Relaxed structures: In3NSb2

In In3NSb2, one In atom in 15 (next to 4 Sb) was replaced by Cd or Sn. All runs used one cell of 30 atoms, in which the atoms and the lattice relaxed.

Cd substituting for In (next to 4 Sb) in In3NSb2 (I-4m2), 1 in 15, relaxed in r2SCAN:
{"group": "I-4", "cell": {"a": 9.456, "c": 18.248}, "sites": [["Cd", "2a", 0, 0, 0], ["In", "4e", 0, 0, 0.3022], ["In", "8g", 0.1, 0.3007, 0.1978], ["In", "8g", 0.1021, 0.301, 0.8029], ["In", "8g", 0.1039, 0.3019, 0.4977], ["N", "2c", 0, 0.5, 0.25], ["N", "8g", 0.0986, 0.7995, 0.7501], ["Sb", "4f", 0, 0.5, 0.596], ["Sb", "8g", 0.0967, 0.8052, 0.0989], ["Sb", "8g", 0.1012, 0.8007, 0.4031]]}

Cd substituting for In (next to 4 Sb) in In3NSb2 (I-4m2), 1 in 15, relaxed in PBEsol:
{"group": "I-4", "cell": {"a": 9.332, "c": 18.449}, "sites": [["Cd", "2a", 0, 0, 0], ["In", "4e", 0, 0, 0.3015], ["In", "8g", 0.1006, 0.3007, 0.1986], ["In", "8g", 0.1012, 0.3013, 0.8023], ["In", "8g", 0.1061, 0.3016, 0.4981], ["N", "2c", 0, 0.5, 0.25], ["N", "8g", 0.099, 0.7991, 0.7501], ["Sb", "4f", 0, 0.5, 0.5954], ["Sb", "8g", 0.0959, 0.8068, 0.0989], ["Sb", "8g", 0.0995, 0.7999, 0.4032]]}

Cd substituting for In (next to 4 Sb) in In3NSb2 (I-4m2), 1 in 15, relaxed in HSE06:
{"group": "I-4", "cell": {"a": 9.447, "c": 18.172}, "sites": [["Cd", "2a", 0, 0, 0], ["In", "4e", 0, 0, 0.3025], ["In", "8g", 0.1, 0.3008, 0.1975], ["In", "8g", 0.1023, 0.3011, 0.8032], ["In", "8g", 0.1033, 0.302, 0.4974], ["N", "2c", 0, 0.5, 0.25], ["N", "8g", 0.0985, 0.7995, 0.7501], ["Sb", "4f", 0, 0.5, 0.596], ["Sb", "8g", 0.0969, 0.8048, 0.0991], ["Sb", "8g", 0.1019, 0.801, 0.4031]]}

Sn substituting for In (next to 4 Sb) in In3NSb2 (I-4m2), 1 in 15, relaxed in r2SCAN:
{"group": "I-4", "cell": {"a": 9.56, "c": 17.985}, "sites": [["In", "4e", 0, 0, 0.3023], ["In", "8g", 0.0974, 0.2991, 0.8011], ["In", "8g", 0.0997, 0.2979, 0.5032], ["In", "8g", 0.1006, 0.2995, 0.1985], ["N", "2c", 0, 0.5, 0.25], ["N", "8g", 0.1014, 0.8002, 0.7495], ["Sb", "4f", 0, 0.5, 0.5994], ["Sb", "8g", 0.096, 0.7977, 0.4014], ["Sb", "8g", 0.1018, 0.7973, 0.097], ["Sn", "2a", 0, 0, 0]]}

Sn substituting for In (next to 4 Sb) in In3NSb2 (I-4m2), 1 in 15, relaxed in PBEsol:
{"group": "I-4", "cell": {"a": 9.489, "c": 17.992}, "sites": [["In", "4e", 0, 0, 0.302], ["In", "8g", 0.0978, 0.2988, 0.8004], ["In", "8g", 0.0999, 0.2979, 0.5037], ["In", "8g", 0.1002, 0.2994, 0.1991], ["N", "2c", 0, 0.5, 0.25], ["N", "8g", 0.1014, 0.8005, 0.7495], ["Sb", "4f", 0, 0.5, 0.5999], ["Sb", "8g", 0.0955, 0.7969, 0.4014], ["Sb", "8g", 0.1021, 0.7965, 0.097], ["Sn", "2a", 0, 0, 0]]}

Sn substituting for In (next to 4 Sb) in In3NSb2 (I-4m2), 1 in 15, relaxed in HSE06:
{"group": "I-4", "cell": {"a": 9.535, "c": 17.96}, "sites": [["In", "4e", 0, 0, 0.3026], ["In", "8g", 0.0972, 0.299, 0.8014], ["In", "8g", 0.0997, 0.2979, 0.5033], ["In", "8g", 0.1006, 0.2994, 0.1983], ["N", "2c", 0, 0.5, 0.25], ["N", "8g", 0.1014, 0.8001, 0.7495], ["Sb", "4f", 0, 0.5, 0.5994], ["Sb", "8g", 0.096, 0.7976, 0.4015], ["Sb", "8g", 0.1017, 0.7975, 0.0967], ["Sn", "2a", 0, 0, 0]]}
